Crystal record: TiMo2TaSi4 (Pmm2)

TiMo2TaSi4 was modelled from TiW2TaSi4 (Pmm2; itself made from TiSi by substitution) by replacing W by Mo.

We optimised the atoms and lattice with plane-wave r2SCAN in our DFT code, keeping the symmetry. For comparison we relaxed it with PBEsol (our DFT code), the machine-learned potential PET-OMat-S and vdW-DF2 (VASP).

Computing times, on virtual CPUs of a shared AMD EPYC server
Method | k-points | One run
r2SCAN (our DFT code) | 12×5×7 | 2 min on 1 CPU
r2SCAN (VASP) | 12×5×7 | not given
PBEsol (our DFT code) | 12×5×7 | 74 s on 1 CPU
vdW-DF2 (VASP) | 12×5×7 | not given
MS2 (VASP) | 12×5×7 | not given
HSE06 (our DFT code) | 10×4×6 | 5.1 min on 4 CPUs
PET-OMat-S | n/a | under 1 s on 1 CPU
One run is the wall time to compute the 8-atom cell from scratch, at fixed geometry with those k-points, plus any analysis of its bands, orbitals and charges, which differs between methods.

vdW-DF2 is the second nonlocal van der Waals functional, made for molecules. The density of states is a broadened average over interpolated bands, and can be 20% or more from the value at the Fermi level itself.

Property | r2SCAN | PBEsol | PET-OMat-S | vdW-DF2
Formation energy (eV/atom) | −0.294 | −0.395 | −0.323 | −0.043
Volume per atom (Å³) | 15.05 | 14.79 | 15.21 | 16.31
Bulk modulus (GPa) | n/a | 189 | 173 | n/a
Density of states at E_F (states/eV per atom) | 0.43 | 0.42 | n/a | 0.61
Shear modulus (GPa) | n/a | 91 | 64 | n/a
Debye temperature from elasticity (K) | n/a | 473 | 401 | n/a
Highest phonon at Γ (cm⁻¹) | n/a | 421 | 420 | n/a

It has no band gap in r2SCAN, and the states at the Fermi level are mainly Mo d and Ti d. It has none in HSE06 either.

At 0 K, PBEsol finds an imaginary vibration in a supercell of 96 atoms, which may only come from too few k-points.

The crystal is orthorhombic, Pmm2 (No. 25), with a = 3.016 Å, b = 7.666 Å, c = 5.208 Å. Its sites are Si 2g (0, 0.240, 0.638), 2h (1/2, 0.240, 0.130); Ti 1b (0, 1/2, 0.969); Ta 1d (1/2, 1/2, 0.466); Mo 1c (1/2, 0, 0.467), 1a (0, 0, 0.968).